Computed properties of KAlSnO4 (I-4)

KAlSnO4 was modelled from KAlSiO4 (I-4) by replacing Si by Sn.

Method
Structure relaxed by r2SCAN in our DFT code. Relaxed separately: the hybrid HSE06 (VASP) and PBEsol (our DFT code).

Computing times, on virtual CPUs of a shared AMD EPYC server
Method | k-points | One run
r2SCAN (our DFT code) | 7×7×7 | 63 s on 1 CPU
r2SCAN (VASP) | 7×7×7 | not given
PBEsol (our DFT code) | 7×7×7 | 35 s on 1 CPU
r2SCAN+D3(BJ)-ATM (our DFT code) | 7×7×7 | 32 s on 1 CPU
RS-DDH (VASP) | 4×4×4 | not given
HSE06 (VASP) | 3×3×3 | not given
RPA@r2SCAN (VASP) | n/a | not given
One run is the wall time to compute the 7-atom cell from scratch, at fixed geometry with those k-points, plus any analysis of its bands, orbitals and charges, which differs between methods. One run of RS-DDH (VASP) leaves out the run for its permittivity. Semilocal runs correct the energies, forces and stresses of HSE06 (VASP) for a coarse k-mesh, and a single run's time leaves them out. The RPA's time for a cell covers about twenty starts of its program, on the primitive cell and several k-meshes, which count as one run.

The HSE06 k-mesh is coarse, which can put its gap about 0.05 eV off.

Structure
The crystal is tetragonal (I-4). Its primitive cell in extended XYZ format, in Å:
7
Lattice="0.0163 5.576 0 -5.5755 -0.0746 0 2.7796 -2.7507 3.9748" pbc="T T T"
O -3.105 1.073 0.429
O -0.976 0.362 2.554
O 1.674 0.342 3.546
O -3.152 3.723 1.421
Al -2.78 2.751 0
Sn -2.788 -0.037 1.987
K 0 0 0

K has 4 O at 2.76 Å; Al has 4 O at 1.76 Å; Sn has 4 O at 1.94 Å.

Properties
Property | Method and value
Band gap (eV) | r2SCAN gives 3.66, HSE06 gives 4.80, PBEsol gives 3.01
Formation energy (eV/atom) | r2SCAN gives −2.238, HSE06 gives −2.148, PBEsol gives −2.077
Volume per atom (Å³) | r2SCAN gives 17.65, HSE06 gives 18.02, PBEsol gives 17.61
Mean static permittivity | r2SCAN gives 6.1, PBEsol gives 6.6
Bulk modulus (GPa) | PBEsol gives 35
Harmonic-mean electron mass (m_e) | r2SCAN gives 0.502, HSE06 gives 0.491, PBEsol gives 0.499

In r2SCAN the gap is indirect; the valence edge is mainly O p. The hybrid RS-DDH in the program VASP disagrees on the band gap, giving 6.63 eV. SOGGA11 in the program VASP disagrees on the volume per atom, giving 19.82 Å³.

Stability
At 0 K, r2SCAN finds no imaginary vibration at the zone centre. The RPA's numerical error is about 5 meV per atom in a crystal with a clear gap and 15 in one without, or at times three times that, so it doesn't resolve smaller differences. In RPA@r2SCAN (VASP), at the r2SCAN geometry, this crystal's formation energy from the elements is −2.306 eV/atom.